Computed properties of Na4GeO3 (Cc)

This crystal was modelled from Na4SnO3 (Cc) by replacing Sn by Ge.

Method
Structure relaxed by PBEsol in the program VASP. Also run on that structure: the hybrid PBE0@PBE (GPAW). Relaxed separately: the machine-learned potential SevenNet-0.

Computing times, on virtual CPUs of a shared server
Method | k-points | One run
PBEsol (VASP) | 5×5×4 | not given
r2SCAN (VASP) | 5×5×4 | not given
PBE0@PBE (GPAW) | 3×3×3 | 11 min on 6 CPUs
SevenNet-0 | n/a | under 1 s on 1 CPU
One run is the wall time to compute the 16-atom cell from scratch, at fixed geometry with those k-points, plus any analysis of its bands, orbitals and charges, which differs between methods.

The PBE0@PBE k-mesh misses a band edge, which was reached by a step of 0.20 eV along the PBEsol bands.

Structure
data_Na4GeO3
_symmetry_space_group_name_H-M 'Cc'
_symmetry_Int_Tables_number 9
_cell_length_a 5.646
_cell_length_b 16.091
_cell_length_c 5.749
_cell_angle_alpha 90
_cell_angle_beta 110.44
_cell_angle_gamma 90
loop_
_atom_site_label
_atom_site_fract_x
_atom_site_fract_y
_atom_site_fract_z
O1 0.2049 0.1585 0.041
O2 0.2324 0.0716 0.478
O3 0.2727 0.5686 0.0469
Na1 0.4836 0.0346 0.2409
Na2 0.0008 0.0459 0.7706
Na3 0.4605 0.1517 0.8014
Na4 0.0233 0.7401 0.2707
Ge1 0.0158 0.1406 0.2431

Ge has 3 O at 1.84 to 1.85 Å.

Stability
At 0 K, SevenNet-0 finds no imaginary vibration in a supercell of 32 atoms.

Properties
Property | Method and value
Band gap (eV) | PBEsol gives 1.91, PBE0@PBE gives 3.51
Formation energy (eV/atom) | PBEsol gives −1.484, SevenNet-0 gives −1.479
Volume per atom (Å³) | PBEsol gives 15.29, SevenNet-0 gives 15.61
Bulk modulus (GPa) | SevenNet-0 gives 33
Harmonic-mean electron mass (m_e) | PBEsol gives 1.650
Harmonic-mean hole mass (m_e) | PBEsol gives 1.77

In PBEsol the gap is indirect; the valence edge is mainly O p; the conduction edge is mainly O p and Na s. Local-orbital PBE in the program CP2K has no result, as its relaxation didn't settle in 14 steps.